Fe5Rh4Co (P4/m)

The starting structure is that of FeRh (Pm-3m), with 1/5 of the Rh replaced by Co in one ordered arrangement.

VASP relaxed the cell in PBE, with PBE PAW potentials (Fe, Co, Rh_pv), a 450 eV cutoff, Gaussian smearing of 0.1 eV. A copy was also relaxed with the machine-learned potential MACE-MPA-0.

Computing times, on virtual CPUs of a shared server
Method | k-points | One run
PBE (VASP) | 5×5×11 | 2.5 min on 8 CPUs
MACE-MPA-0 | n/a | under 1 s on 1 CPU
One run is the wall time to compute the 10-atom cell from scratch, at fixed geometry with those k-points, plus any analysis of its bands, orbitals and charges, which differs between methods.

The density of states is a broadened average over interpolated bands, and can be 20% or more from the value at the Fermi level itself. The spins were started parallel, and another order may lie lower. A review of the runs doubts the density of states, as the average over energy may be far from the value at the Fermi level itself, and can even change the other way.

The crystal is tetragonal (P4/m). Its primitive cell in POSCAR format:
Fe5Rh4Co
1.0
6.6383 0 0
0 6.6383 0
0 0 2.9857
Fe Co Rh
5 1 4
Direct
0.2152 0.4017 0
0.4017 0.7848 0
0.5983 0.2152 0
0.7848 0.5983 0
0 0 0
0.5 0.5 0.5
0.0955 0.6968 0.5
0.3032 0.0955 0.5
0.6968 0.9045 0.5
0.9045 0.3032 0.5

Property | Method and value
Formation energy (eV/atom) | PBE gives −0.033, MACE-MPA-0 gives −0.046
Bulk modulus (GPa) | MACE-MPA-0 gives 203
Density of states within 0.4 eV of E_F (states/eV per atom) | PBE gives 0.94

At 0 K, MACE-MPA-0 finds no imaginary vibration in a supercell of 20 atoms.